Relaxed structures: Mg2AgInSe4

Hydrostatic pressure was applied to Mg2AgInSe4. The atoms and the lattice relaxed at each pressure.

Mg2AgInSe4 (I-42m), at 1 GPa, relaxed in r2SCAN:
{"group": "I-42m", "cell": {"a": 6.041, "c": 11.678}, "sites": [["Ag", "2a", 0, 0, 0], ["In", "2b", 0, 0, 0.5], ["Mg", "4d", 0, 0.5, 0.25], ["Se", "8i", 0.2456, 0.2456, 0.6293]]}

Mg2AgInSe4 (I-42m), at 1 GPa, relaxed in PBEsol:
{"group": "I-42m", "cell": {"a": 6.003, "c": 11.625}, "sites": [["Ag", "2a", 0, 0, 0], ["In", "2b", 0, 0, 0.5], ["Mg", "4d", 0, 0.5, 0.25], ["Se", "8i", 0.2486, 0.2486, 0.6278]]}

Mg2AgInSe4 (I-42m), at 2 GPa, relaxed in r2SCAN:
{"group": "I-42m", "cell": {"a": 6.011, "c": 11.589}, "sites": [["Ag", "2a", 0, 0, 0], ["In", "2b", 0, 0, 0.5], ["Mg", "4d", 0, 0.5, 0.25], ["Se", "8i", 0.246, 0.246, 0.6295]]}

Mg2AgInSe4 (I-42m), at 2 GPa, relaxed in PBEsol:
{"group": "I-42m", "cell": {"a": 5.974, "c": 11.53}, "sites": [["Ag", "2a", 0, 0, 0], ["In", "2b", 0, 0, 0.5], ["Mg", "4d", 0, 0.5, 0.25], ["Se", "8i", 0.2489, 0.2489, 0.6281]]}

Mg2AgInSe4 (I-42m), at 3 GPa, relaxed in r2SCAN:
{"group": "I-42m", "cell": {"a": 5.984, "c": 11.5}, "sites": [["Ag", "2a", 0, 0, 0], ["In", "2b", 0, 0, 0.5], ["Mg", "4d", 0, 0.5, 0.25], ["Se", "8i", 0.2464, 0.2464, 0.6296]]}

Mg2AgInSe4 (I-42m), at 3 GPa, relaxed in PBEsol:
{"group": "I-42m", "cell": {"a": 5.95, "c": 11.433}, "sites": [["Ag", "2a", 0, 0, 0], ["In", "2b", 0, 0, 0.5], ["Mg", "4d", 0, 0.5, 0.25], ["Se", "8i", 0.2491, 0.2491, 0.6284]]}

Mg2AgInSe4 (I-42m), at 4 GPa, relaxed in r2SCAN:
{"group": "I-42m", "cell": {"a": 5.961, "c": 11.409}, "sites": [["Ag", "2a", 0, 0, 0], ["In", "2b", 0, 0, 0.5], ["Mg", "4d", 0, 0.5, 0.25], ["Se", "8i", 0.2468, 0.2468, 0.6298]]}

Mg2AgInSe4 (I-42m), at 4 GPa, relaxed in PBEsol:
{"group": "I-42m", "cell": {"a": 5.931, "c": 11.33}, "sites": [["Ag", "2a", 0, 0, 0], ["In", "2b", 0, 0, 0.5], ["Mg", "4d", 0, 0.5, 0.25], ["Se", "8i", 0.2493, 0.2493, 0.6286]]}
